Relaxed structures: LiNi2Tl

In LiNi2Tl, one Li atom in 6 was replaced by Ag or Cd. All runs used one cell of 24 atoms, in which the atoms and the lattice relaxed.

Ag substituting for Li in LiNi2Tl (P63/mmc), 1 in 6, relaxed in PBEsol (GPAW):
{"group": "P-31m", "cell": {"a": 7.283, "c": 7.503}, "sites": [["Ag", "1b", 0, 0, 0.5], ["Li", "1a", 0, 0, 0], ["Li", "2c", "1/3", "2/3", 0], ["Li", "2d", "1/3", "2/3", 0.5], ["Ni", "6k", 0, 0.3307, 0.9103], ["Ni", "6k", 0, 0.338, 0.5918], ["Tl", "6k", 0, 0.3367, 0.2491]]}

Cd substituting for Li in LiNi2Tl (P63/mmc), 1 in 6, relaxed in PBEsol (GPAW):
{"group": "P-31m", "cell": {"a": 7.31, "c": 7.513}, "sites": [["Cd", "1b", 0, 0, 0.5], ["Li", "1a", 0, 0, 0], ["Li", "2c", "1/3", "2/3", 0], ["Li", "2d", "1/3", "2/3", 0.5], ["Ni", "6k", 0, 0.3271, 0.9088], ["Ni", "6k", 0, 0.3361, 0.5912], ["Tl", "6k", 0, 0.3419, 0.2474]]}
